Relaxed structures: Ag2H2PCl

Hydrostatic pressure was applied to Ag2H2PCl. The atoms and the lattice relaxed at each pressure.

Ag2H2PCl (Amm2), at 3 GPa, relaxed in PBE+D3(BJ) (VASP):
{"group": "Amm2", "cell": {"a": 3.49, "b": 4.122, "c": 11.302}, "sites": [["Ag", "2a", 0, 0, 0.6247], ["Ag", "2b", 0.5, 0, 0.4094], ["Cl", "2b", 0.5, 0, 0.1712], ["H", "2a", 0, 0, 0.0123], ["H", "2b", 0.5, 0, 0.8957], ["P", "2a", 0, 0, 0.8867]]}

Ag2H2PCl (Amm2), at 6 GPa, relaxed in PBE+D3(BJ) (VASP):
{"group": "Amm2", "cell": {"a": 3.451, "b": 4.104, "c": 10.991}, "sites": [["Ag", "2a", 0, 0, 0.6282], ["Ag", "2b", 0.5, 0, 0.4118], ["Cl", "2b", 0.5, 0, 0.1699], ["H", "2a", 0, 0, 0.0129], ["H", "2b", 0.5, 0, 0.8932], ["P", "2a", 0, 0, 0.8841]]}

Ag2H2PCl (Amm2), at 12 GPa, relaxed in PBE+D3(BJ) (VASP):
{"group": "Amm2", "cell": {"a": 3.398, "b": 4.051, "c": 10.628}, "sites": [["Ag", "2a", 0, 0, 0.6301], ["Ag", "2b", 0.5, 0, 0.4142], ["Cl", "2b", 0.5, 0, 0.1684], ["H", "2a", 0, 0, 0.0144], ["H", "2b", 0.5, 0, 0.8913], ["P", "2a", 0, 0, 0.8817]]}
